Orthorhombic Na2Mg2NiGa from first principles

The starting structure is that of Na4AuTl (Fmmm), with Au replaced by Ni, Tl replaced by Ga, and the Na on one of its sites replaced by Mg.

Method
VASP relaxed the atoms and the lattice in PBE, with PBE PAW potentials (Na_pv, Mg, Ni_pv, Ga_d), a 520 eV cutoff, Gaussian smearing of 0.1 eV and 6×6×6 k-points along the computed cell's own vectors. The spins are collinear and spin–orbit coupling is left out, so no moment has an orbital part. An atom's moment is the part within a sphere round it, so the atoms' moments needn't add up to the cell's.

Computing times, on virtual CPUs of a shared Intel Xeon server
Method | k-points | Work | Runs | Total CPU time
PBE (VASP) | 6×6×6 | 1 cell of 12 atoms, relaxed | 6 | 3.7 h
A total includes any relaxation, mostly from another method's geometry, and further runs for band edges, spin states, other properties or references, whose cells and meshes can differ.

A machine-learned potential finds that the relaxed structure, once disturbed, distorts and gains about 36 meV per atom or more. The PBE formation energy is against the pure elements, each relaxed by the same method, and has no fitted corrections. In a test on known compounds, such values lay typically 0.05 eV per atom from measured enthalpies, and over 0.18 in one case of ten.

Structure
The crystal is orthorhombic, Fmmm (No. 69), with a = 4.966 Å, b = 9.677 Å, c = 21.213 Å. These and the sites are of the conventional cell, and the computed one has 12 atoms.

Element | Site | Position | Spin moment in PBE (μB)
Na | 8i | 0, 0, 0.2071 | 0.00
Na | 8h | 0, 0.3392, 0 | 0.00
Mg | 16m | 0, 0.3365, 0.1464 | 0.00
Ni | 8f | 1/4, 1/4, 1/4 | 0.00
Ga | 8i | 0, 0, 0.0662 | 0.00

Results
Property | Method and value
Net spin moment of the 12-atom cell | PBE gives 0.00 μB
Formation energy | PBE gives 0.089 eV/atom
Volume | PBE gives 21.24 Å³ per atom

In PBE the state given has no atom with a moment of 0.1 μB or more, and no gap or one of under 0.1 eV. Its spins started with sizes of 1.5 μB on Ni. The crystal was first relaxed from a start with parallel spins, and two other patterns of signs were then tried at that geometry. Both ended with much the same moments as the first. An order that wasn't tried may lie lower. The relaxation kept the symmetry of the atoms and their starting spins. Any distortions of under 0.02 Å were then averaged out.

As the formation energy is positive, the crystal is unstable against its elements in this method.